Relaxed structures: Cs2ThCl6

Films of Cs2ThCl6 with (111) faces were cut to different thicknesses. Each has the bulk's composition, and bare surfaces. Indices refer to the conventional cell of the ordered crystal (Fm-3m). The in-plane lattice was held at the bulk's, and all atoms relaxed.

Cs2ThCl6 (Fm-3m), relaxed in r2SCAN+rVV10:
{"group": "Fm-3m", "cell": {"a": 10.619}, "sites": [["Cl", "24e", 0, 0, 0.2522], ["Cs", "8c", 0.25, 0.25, 0.25], ["Th", "4a", 0, 0, 0]]}

The (111) surface of Cs2ThCl6 (Fm-3m), 6.2 Å film, relaxed in HSE06:
9
Lattice="7.7994 0 0 -3.8997 6.7544 0 0 0 16.0867" pbc="T T F"
Cl 3.9 0.027 6.545
Cl 1.974 3.364 6.545
Cl 5.826 3.364 6.545
Cs 0 0 6.723
Th 3.9 2.251 8.043
Cs 0 4.503 9.364
Cl 1.974 1.139 9.542
Cl 5.826 1.139 9.542
Cl 3.9 4.476 9.542

The (111) surface of Cs2ThCl6 (Fm-3m), 6.2 Å film, relaxed in PBEsol:
9
Lattice="7.5608 0 0 -3.7804 6.5478 0 0 0 16.0867" pbc="T T F"
Cl -1.868 3.287 6.55
Cl 1.868 3.287 6.55
Cl 0 6.523 6.55
Cs 0 0 6.733
Th 3.78 2.183 8.043
Cs 0 4.365 9.353
Cl 1.868 1.079 9.537
Cl 5.692 1.079 9.537
Cl 3.78 4.39 9.537

The (111) surface of Cs2ThCl6 (Fm-3m), 6.2 Å film, relaxed in r2SCAN:
9
Lattice="7.6585 0 0 -3.8292 6.6324 0 0 0 16.0867" pbc="T T F"
Cl -1.902 3.324 6.536
Cl 1.902 3.324 6.536
Cl 0 6.618 6.536
Cs 0 0 6.678
Th 3.829 2.211 8.043
Cs 0 4.422 9.409
Cl 1.902 1.098 9.55
Cl 5.757 1.098 9.55
Cl 3.829 4.436 9.55

The (111) surface of Cs2ThCl6 (Fm-3m), 6.2 Å film, relaxed in r2SCAN+rVV10:
9
Lattice="7.5086 0 0 -3.7543 6.5026 0 0 0 16.0867" pbc="T T F"
Cl -1.837 3.275 6.53
Cl 1.837 3.275 6.53
Cl 0 6.456 6.53
Cs 0 0 6.65
Th 3.754 2.168 8.043
Cs 0 4.335 9.437
Cl 1.837 1.061 9.556
Cl 5.672 1.061 9.556
Cl 3.754 4.381 9.556

The (111) surface of Cs2ThCl6 (Fm-3m), 12.3 Å film, relaxed in HSE06:
18
Lattice="7.7994 0 0 -3.8997 6.7544 0 0 0 22.26" pbc="T T F"
Cl 3.9 0 6.457
Cl -1.95 3.377 6.457
Cl 1.95 3.377 6.457
Cs 0 0 6.706
Th 3.9 2.251 7.886
Cl 2.027 1.171 9.491
Cl 5.772 1.171 9.491
Cl 3.9 4.413 9.491
Cs 0 4.503 9.577
Cs 3.9 2.251 12.683
Cl 0 2.341 12.769
Cl -1.872 5.584 12.769
Cl 1.872 5.584 12.769
Th 0 4.503 14.374
Cs 0 0 15.554
Cl 3.9 0 15.803
Cl -1.95 3.377 15.803
Cl 1.95 3.377 15.803

The (111) surface of Cs2ThCl6 (Fm-3m), 12.3 Å film, relaxed in PBEsol:
18
Lattice="7.5608 0 0 -3.7804 6.5478 0 0 0 22.26" pbc="T T F"
Cl -1.843 3.301 6.558
Cl 1.843 3.301 6.558
Cl 0 6.493 6.558
Cs 0 0 6.806
Th 3.78 2.183 7.983
Cl 1.92 1.109 9.578
Cl 5.64 1.109 9.578
Cl 3.78 4.33 9.578
Cs 0 4.365 9.62
Cs 3.78 2.183 12.64
Cl 0 2.218 12.682
Cl -1.86 5.439 12.682
Cl 1.86 5.439 12.682
Th 0 4.365 14.277
Cs 0 0 15.454
Cl 3.78 0.055 15.702
Cl 1.938 3.247 15.702
Cl 5.623 3.247 15.702

The (111) surface of Cs2ThCl6 (Fm-3m), 12.3 Å film, relaxed in r2SCAN:
18
Lattice="7.6585 0 0 -3.8292 6.6324 0 0 0 22.26" pbc="T T F"
Cl -1.88 3.336 6.499
Cl 1.88 3.336 6.499
Cl 0 6.592 6.499
Cs 0 0 6.706
Th 3.829 2.211 7.945
Cl 1.951 1.126 9.548
Cl 5.708 1.126 9.548
Cl 3.829 4.38 9.548
Cs 0 4.422 9.602
Cs 3.829 2.211 12.658
Cl 0 2.252 12.712
Cl -1.879 5.506 12.712
Cl 1.879 5.506 12.712
Th 0 4.422 14.315
Cs 0 0 15.554
Cl 3.829 0.04 15.761
Cl 1.949 3.296 15.761
Cl 5.709 3.296 15.761

The (111) surface of Cs2ThCl6 (Fm-3m), 12.3 Å film, relaxed in r2SCAN+rVV10:
18
Lattice="7.5086 0 0 -3.7543 6.5026 0 0 0 22.26" pbc="T T F"
Cl -1.817 3.286 6.541
Cl 1.817 3.286 6.541
Cl 0 6.433 6.541
Cs 0 0 6.726
Th 3.754 2.168 7.998
Cl 1.88 1.085 9.597
Cl 5.629 1.085 9.597
Cs 0 4.335 9.636
Cl 3.754 4.332 9.597
Cs 3.754 2.168 12.624
Cl 0 2.171 12.663
Cl -1.874 5.417 12.663
Cl 1.874 5.417 12.663
Th 0 4.335 14.262
Cs 0 0 15.534
Cl 3.754 0.07 15.719
Cl 1.937 3.216 15.719
Cl 5.571 3.216 15.719

The (111) surface of Cs2ThCl6 (Fm-3m), 18.5 Å film, relaxed in HSE06:
27
Lattice="7.7994 0 0 -3.8997 6.7544 0 0 0 28.4334" pbc="T T F"
Cl 3.9 0 6.384
Cl -1.95 3.377 6.384
Cl 1.95 3.377 6.384
Cs 0 0 6.64
Th 3.9 2.251 7.814
Cl 2.028 1.171 9.416
Cl 5.772 1.171 9.416
Cl 3.9 4.413 9.416
Cs 0 4.503 9.476
Cs 3.9 2.251 12.62
Cl 0 2.317 12.672
Cl -1.893 5.596 12.672
Cl 1.893 5.596 12.672
Th 0 4.503 14.217
Cs 0 0 15.814
Cl -1.893 3.41 15.761
Cl 1.893 3.41 15.761
Cl 0 6.689 15.761
Cl 1.872 1.081 19.017
Cl 5.927 1.081 19.017
Cs 0 4.503 18.957
Cl 3.9 4.593 19.017
Th 0 0 20.619
Cs 3.9 2.251 21.793
Cl 0 2.251 22.05
Cl -1.95 5.629 22.05
Cl 1.95 5.629 22.05

The (111) surface of Cs2ThCl6 (Fm-3m), 18.5 Å film, relaxed in PBEsol:
27
Lattice="7.5608 0 0 -3.7804 6.5478 0 0 0 28.4334" pbc="T T F"
Cl -1.843 3.301 6.558
Cl 1.843 3.301 6.558
Cl 0 6.493 6.558
Cs 0 0 6.806
Th 3.78 2.183 7.984
Cl 1.921 1.109 9.579
Cl 5.64 1.109 9.579
Cl 3.78 4.33 9.579
Cs 0 4.365 9.608
Cl 0 2.192 12.68
Cs 3.78 2.183 12.655
Cl -1.882 5.452 12.68
Cl 1.882 5.452 12.68
Th 0 4.365 14.217
Cs 0 0 15.778
Cl -1.882 3.279 15.753
Cl 1.882 3.279 15.753
Cl 0 6.538 15.753
Cs 0 4.365 18.825
Cl 1.859 1.074 18.855
Cl 5.701 1.074 18.855
Cl 3.78 4.401 18.855
Th 0 0 20.45
Cs 3.78 2.183 21.628
Cl 0 2.237 21.876
Cl -1.843 5.429 21.876
Cl 1.843 5.429 21.876

The (111) surface of Cs2ThCl6 (Fm-3m), 18.5 Å film, relaxed in r2SCAN:
27
Lattice="7.6585 0 0 -3.8292 6.6324 0 0 0 28.4334" pbc="T T F"
Cl -1.88 3.336 6.46
Cl 1.88 3.336 6.46
Cl 0 6.593 6.46
Cs 0 0 6.676
Th 3.829 2.211 7.907
Cl 1.951 1.127 9.51
Cl 5.707 1.127 9.51
Cs 0 4.422 9.546
Cl 3.829 4.379 9.51
Cs 3.829 2.211 12.644
Cl 0 2.23 12.667
Cl -1.898 5.517 12.667
Cl 1.898 5.517 12.667
Th 0 4.422 14.217
Cs 0 0 15.79
Cl -1.898 3.326 15.766
Cl 1.898 3.326 15.766
Cl 0 6.613 15.766
Cl 1.878 1.084 18.924
Cl 5.78 1.084 18.924
Cs 0 4.422 18.888
Cl 3.829 4.464 18.924
Th 0 0 20.526
Cs 3.829 2.211 21.758
Cl 0 2.25 21.974
Cl -1.88 5.507 21.974
Cl 1.88 5.507 21.974

The (111) surface of Cs2ThCl6 (Fm-3m), 18.5 Å film, relaxed in r2SCAN+rVV10:
27
Lattice="7.5086 0 0 -3.7543 6.5026 0 0 0 28.4334" pbc="T T F"
Cl -1.817 3.286 6.558
Cl 1.817 3.286 6.558
Cl 0 6.433 6.558
Cs 0 0 6.743
Th 3.754 2.168 8.016
Cl 1.881 1.086 9.615
Cl 5.628 1.086 9.615
Cs 0 4.335 9.639
Cl 3.754 4.331 9.615
Cl 0 2.148 12.67
Cs 3.754 2.168 12.663
Cl -1.894 5.429 12.67
Cl 1.894 5.429 12.67
Th 0 4.335 14.217
Cs 0 0 15.77
Cl 3.754 0.02 15.763
Cl 1.894 3.242 15.763
Cl 5.614 3.242 15.763
Cl 1.874 1.082 18.819
Cl 5.635 1.082 18.819
Cs 0 4.335 18.794
Cl 3.754 4.339 18.819
Th 0 0 20.417
Cs 3.754 2.168 21.691
Cl 0 2.237 21.876
Cl -1.817 5.384 21.876
Cl 1.817 5.384 21.876
